YZr4Mn5 (P4/mmm)

This crystal was built from YHf4Co5 (P4/mmm) by replacing Co by Mn, then replacing Hf by Zr.

Method
Structure relaxed by PBEsol in the program GPAW. Also run on that structure: r2SCAN (VASP). Relaxed separately: the machine-learned potential PET-OMat-S.

Computing times, on virtual CPUs of a shared Intel Xeon server
Method | k-points | One run
PBEsol (GPAW) | 10×10×2 | 8.5 min on 8 CPUs
r2SCAN (VASP) | 10×10×2 | not given
PET-OMat-S | n/a | under 1 s on 1 CPU
PBEsol+DMFT (w2dynamics) | 12×12×2 | not given
One run is the wall time to compute the 10-atom cell from scratch, at fixed geometry with those k-points, plus any analysis of its bands, orbitals and charges, which differs between methods. DMFT's k-points and times are for primitive cells, which can have fewer atoms, and one run covers its bands and all the iterations of its loop.

The formation energy's elemental references include antiferromagnetic fcc Mn. The density of states is a broadened average over interpolated bands, and can be 20% or more from the value at the Fermi level itself. The spins were started parallel, and another order may lie lower.

Structure
{"space_group": "P4/mmm (No. 123)", "abc_angstrom": [3.191, 3.191, 16.079], "angles": [90, 90, 90], "sites": [["Mn", "1d", 0.5, 0.5, 0.5], ["Mn", "2h", 0.5, 0.5, 0.1186], ["Mn", "2h", 0.5, 0.5, 0.3045], ["Y", "1a", 0, 0, 0], ["Zr", "2g", 0, 0, 0.2087], ["Zr", "2g", 0, 0, 0.4035]]}

Stability
At 0 K, PET-OMat-S finds no imaginary vibration in a supercell of 40 atoms. In PBEsol it is unstable against its elements.

Properties
Formation energy (eV/atom): PBEsol gives 0.034, PET-OMat-S gives −0.010
Spin moment per atom (μB): PBEsol gives 0.47, r2SCAN gives 0.98
Volume per atom (Å³): PBEsol gives 16.37, PET-OMat-S gives 16.92
Bulk modulus (GPa): PET-OMat-S gives 119
Density of states at E_F (states/eV per atom): PBEsol gives 1.22, r2SCAN gives 1.22

It has no band gap in PBEsol, and the states at the Fermi level are mainly Mn d. Dynamical mean-field theory (PBEsol+DMFT in w2dynamics; U = 6 eV and J = 0.76 eV on Mn d) describes the paramagnet at 600 K. Such results depend on U and J. The paramagnet is a metal whose quasiparticles are damped, so its mass enhancement is rough. It has a mass enhancement of 2.5 and unscreened d moments of up to 1.9 μB.